Crystal record: W4Mo5 (Fmmm)

W4Mo5 was derived from Nb4Mo5 (Fmmm) by replacing Nb by W.

How was it computed?
The geometry is from r2SCAN (VASP, 450 eV cutoff) under symmetry constraints. Single-point runs followed with rev-vdW-DF2 (VASP). Values from PBEsol (GPAW) and the machine-learned potential PET-OMAD-S follow a separate relaxation.

Computing times, on virtual CPUs of a shared Intel Xeon server
Method | k-points | One run
r2SCAN (VASP) | 8×8×8 | not given
r2SCAN (GPAW) | 8×8×8 | 11 min on 8 CPUs
PBEsol (GPAW) | 8×8×8 | 3.9 min on 8 CPUs
rev-vdW-DF2 (VASP) | 8×8×8 | not given
PET-OMAD-S | n/a | under 1 s on 1 CPU
One run is the wall time to compute the 9-atom cell from scratch, at fixed geometry with those k-points, plus any analysis of its bands, orbitals and charges, which differs between methods.

The density of states is a broadened average over interpolated bands, and can be 20% or more from the value at the Fermi level itself.

Where are the atoms?
The crystal is orthorhombic (Fmmm). Its primitive cell in JSON:
{"lattice_angstrom": [[4.4788, 0.0, 0.0], [-2.2394, -4.7386, 0.0], [-2.2394, 0.0, -6.7084]], "species": ["W", "W", "W", "W", "Mo", "Mo", "Mo", "Mo", "Mo"], "fractional": [[0.6669, 0.6672, 0.6666], [0.3331, 0.3328, 0.3334], [0.9997, 0.3328, 0.6666], [0.0003, 0.6672, 0.3334], [0.0, 0.0, 0.0], [0.6669, 0.3338, 0.0], [0.3331, 0.6662, 0.0], [0.6663, 0.0, 0.3327], [0.3337, 0.0, 0.6673]]}

What is known of its stability?
At 0 K, PET-OMAD-S finds no imaginary vibration in a supercell of 36 atoms.

What does the calculation predict?
Property | Method and value
Formation energy (eV/atom) | r2SCAN gives −0.002, PBEsol gives −0.006, PET-OMAD-S gives −0.004
Volume per atom (Å³) | r2SCAN gives 15.82, PBEsol gives 15.49, PET-OMAD-S gives 15.50
Bulk modulus (GPa) | PET-OMAD-S gives 276
Density of states at E_F (states/eV per atom) | r2SCAN gives 0.51, PBEsol gives 0.56, rev-vdW-DF2 gives 0.58

It has no band gap in r2SCAN, and the states at the Fermi level are mainly Mo d and W d.